Relaxed structures: MgScAlO4

Hydrostatic pressure was applied to MgScAlO4. The atoms and the lattice relaxed at each pressure.

MgScAlO4 (R3m), at 2 GPa, relaxed in PBEsol (VASP):
{"group": "R3m", "cell": {"a": 3.23, "c": 24.735}, "sites": [["Al", "3a", 0, 0, 0.7867], ["Mg", "3a", 0, 0, 0.2173], ["O", "3a", 0, 0, 0.1208], ["O", "3a", 0, 0, 0.2968], ["O", "3a", 0, 0, 0.7121], ["O", "3a", 0, 0, 0.8621], ["Sc", "3a", 0, 0, 0.0045]]}

MgScAlO4 (R3m), at 4 GPa, relaxed in PBEsol (VASP):
{"group": "R3m", "cell": {"a": 3.219, "c": 24.639}, "sites": [["Al", "3a", 0, 0, 0.7868], ["Mg", "3a", 0, 0, 0.2173], ["O", "3a", 0, 0, 0.1209], ["O", "3a", 0, 0, 0.2967], ["O", "3a", 0, 0, 0.7121], ["O", "3a", 0, 0, 0.8622], ["Sc", "3a", 0, 0, 0.0044]]}

MgScAlO4 (R3m), at 8 GPa, relaxed in PBEsol (VASP):
{"group": "R3m", "cell": {"a": 3.199, "c": 24.456}, "sites": [["Al", "3a", 0, 0, 0.2131], ["Mg", "3a", 0, 0, 0.7828], ["O", "3a", 0, 0, 0.1375], ["O", "3a", 0, 0, 0.2879], ["O", "3a", 0, 0, 0.7035], ["O", "3a", 0, 0, 0.879], ["Sc", "3a", 0, 0, 0.9958]]}
